Relaxed structures: SnWO5

Biaxial strain was applied to SnWO5 in the (001) plane. Positive strain is tensile. Indices refer to the conventional cell of the ordered crystal (Cm). The atoms and the rest of the lattice relaxed, so that the only stress is the imposed one.

SnWO5 (Cm), -0.75% biaxial strain in the (001) plane, relaxed in PBEsol:
{"group": "Cm", "cell": {"a": 12.384, "b": 7.099, "c": 7.175, "beta": 122.81}, "sites": [["O", "2a", 0.0417, 0.5, 0.0865], ["O", "2a", 0.0437, 0, 0.9328], ["O", "2a", 0.1667, 0, 0.7077], ["O", "2a", 0.1799, 0.5, 0.6944], ["O", "2a", 0.2919, 0, 0.3048], ["O", "2a", 0.3205, 0.5, 0.353], ["O", "2a", 0.4242, 0.5, 0.0673], ["O", "4b", 0.1209, 0.2266, 0.3347], ["O", "4b", 0.1423, 0.2635, 0.9749], ["O", "4b", 0.3575, 0.1844, 0.0583], ["O", "4b", 0.376, 0.2038, 0.7168], ["Sn", "2a", 0.1997, 0.5, 0.4472], ["Sn", "2a", 0.2355, 0, 0.5156], ["Sn", "2a", 0.2468, 0.5, 0.0232], ["W", "2a", 0.2291, 0, 0.0069], ["W", "4b", 0.4884, 0.2623, 0.0059]]}

SnWO5 (Cm), +0.75% biaxial strain in the (001) plane, relaxed in r2SCAN:
{"group": "Cm", "cell": {"a": 12.62, "b": 7.213, "c": 7.124, "beta": 123.47}, "sites": [["O", "2a", 0.0349, 0.5, 0.0925], ["O", "2a", 0.0556, 0, 0.941], ["O", "2a", 0.1639, 0, 0.7107], ["O", "2a", 0.1792, 0.5, 0.69], ["O", "2a", 0.289, 0, 0.3112], ["O", "2a", 0.3149, 0.5, 0.3494], ["O", "2a", 0.4235, 0.5, 0.0469], ["O", "4b", 0.1186, 0.2251, 0.3347], ["O", "4b", 0.1385, 0.2756, 0.9727], ["O", "4b", 0.3582, 0.1877, 0.0662], ["O", "4b", 0.3724, 0.2011, 0.7187], ["Sn", "2a", 0.1919, 0.5, 0.4348], ["Sn", "2a", 0.2302, 0, 0.5174], ["Sn", "2a", 0.2508, 0.5, 0.0205], ["W", "2a", 0.2477, 0, 0.0212], ["W", "4b", 0.4964, 0.2661, 0.0003]]}

SnWO5 (Cm), +0.75% biaxial strain in the (001) plane, relaxed in PBEsol:
{"group": "Cm", "cell": {"a": 12.571, "b": 7.206, "c": 7.132, "beta": 123.34}, "sites": [["O", "2a", 0.0378, 0.5, 0.0888], ["O", "2a", 0.0533, 0, 0.9411], ["O", "2a", 0.1624, 0, 0.7088], ["O", "2a", 0.1755, 0.5, 0.6878], ["O", "2a", 0.2896, 0, 0.3107], ["O", "2a", 0.3177, 0.5, 0.3525], ["O", "2a", 0.422, 0.5, 0.0485], ["O", "4b", 0.1181, 0.2256, 0.3347], ["O", "4b", 0.141, 0.2696, 0.9752], ["O", "4b", 0.3592, 0.1855, 0.0636], ["O", "4b", 0.3735, 0.202, 0.7175], ["Sn", "2a", 0.1942, 0.5, 0.4383], ["Sn", "2a", 0.2312, 0, 0.5183], ["Sn", "2a", 0.2486, 0.5, 0.0204], ["W", "2a", 0.2442, 0, 0.0186], ["W", "4b", 0.4948, 0.2656, 0.0025]]}

SnWO5 (Cm), +1.5% biaxial strain in the (001) plane, relaxed in r2SCAN:
{"group": "Cm", "cell": {"a": 12.714, "b": 7.267, "c": 7.11, "beta": 123.8}, "sites": [["O", "2a", 0.0338, 0.5, 0.0936], ["O", "2a", 0.0577, 0, 0.9435], ["O", "2a", 0.1638, 0, 0.7109], ["O", "2a", 0.1776, 0.5, 0.6876], ["O", "2a", 0.2891, 0, 0.3129], ["O", "2a", 0.314, 0.5, 0.349], ["O", "2a", 0.4231, 0.5, 0.0429], ["O", "4b", 0.1189, 0.2248, 0.3349], ["O", "4b", 0.1369, 0.2778, 0.9709], ["O", "4b", 0.3583, 0.1878, 0.0682], ["O", "4b", 0.3717, 0.2008, 0.7189], ["Sn", "2a", 0.191, 0.5, 0.4327], ["Sn", "2a", 0.2303, 0, 0.5184], ["Sn", "2a", 0.2509, 0.5, 0.0194], ["W", "2a", 0.251, 0, 0.0239], ["W", "4b", 0.498, 0.267, 0]]}

SnWO5 (Cm), +1.5% biaxial strain in the (001) plane, relaxed in PBEsol:
{"group": "Cm", "cell": {"a": 12.664, "b": 7.26, "c": 7.117, "beta": 123.66}, "sites": [["O", "2a", 0.0364, 0.5, 0.0898], ["O", "2a", 0.0557, 0, 0.9438], ["O", "2a", 0.162, 0, 0.7088], ["O", "2a", 0.174, 0.5, 0.6855], ["O", "2a", 0.2897, 0, 0.3125], ["O", "2a", 0.3168, 0.5, 0.3524], ["O", "2a", 0.4215, 0.5, 0.0439], ["O", "4b", 0.1181, 0.2253, 0.335], ["O", "4b", 0.1398, 0.2715, 0.9743], ["O", "4b", 0.3595, 0.1855, 0.0652], ["O", "4b", 0.3728, 0.2015, 0.7178], ["Sn", "2a", 0.1929, 0.5, 0.4359], ["Sn", "2a", 0.231, 0, 0.519], ["Sn", "2a", 0.2485, 0.5, 0.0192], ["W", "2a", 0.2481, 0, 0.0213], ["W", "4b", 0.4966, 0.2668, 0.002]]}

SnWO5 (Cm), +1.5% biaxial strain in the (001) plane, other dimensions held, relaxed in r2SCAN:
{"group": "Cm", "cell": {"a": 12.714, "b": 7.267, "c": 7.177, "beta": 123.56}, "sites": [["O", "2a", 0.0334, 0.5, 0.095], ["O", "2a", 0.0582, 0, 0.9459], ["O", "2a", 0.1674, 0, 0.7147], ["O", "2a", 0.1796, 0.5, 0.6879], ["O", "2a", 0.2888, 0, 0.3112], ["O", "2a", 0.3116, 0.5, 0.3436], ["O", "2a", 0.4228, 0.5, 0.0428], ["O", "4b", 0.1191, 0.2243, 0.3337], ["O", "4b", 0.1361, 0.2783, 0.9702], ["O", "4b", 0.3578, 0.188, 0.0681], ["O", "4b", 0.3727, 0.2, 0.7224], ["Sn", "2a", 0.1902, 0.5, 0.4312], ["Sn", "2a", 0.2307, 0, 0.5175], ["Sn", "2a", 0.25, 0.5, 0.0169], ["W", "2a", 0.2505, 0, 0.0238], ["W", "4b", 0.4977, 0.2664, 0.0006]]}

SnWO5 (Cm), +1.5% biaxial strain in the (001) plane, other dimensions held, relaxed in PBEsol:
{"group": "Cm", "cell": {"a": 12.664, "b": 7.26, "c": 7.187, "beta": 123.44}, "sites": [["O", "2a", 0.0363, 0.5, 0.0915], ["O", "2a", 0.056, 0, 0.9465], ["O", "2a", 0.1664, 0, 0.713], ["O", "2a", 0.1745, 0.5, 0.6846], ["O", "2a", 0.2901, 0, 0.3111], ["O", "2a", 0.3141, 0.5, 0.3471], ["O", "2a", 0.4207, 0.5, 0.0431], ["O", "4b", 0.1184, 0.2244, 0.3335], ["O", "4b", 0.1391, 0.2715, 0.9735], ["O", "4b", 0.3592, 0.1857, 0.0656], ["O", "4b", 0.374, 0.2005, 0.7214], ["Sn", "2a", 0.1918, 0.5, 0.4343], ["Sn", "2a", 0.2319, 0, 0.5181], ["Sn", "2a", 0.2472, 0.5, 0.0165], ["W", "2a", 0.2474, 0, 0.0213], ["W", "4b", 0.496, 0.2663, 0.0029]]}
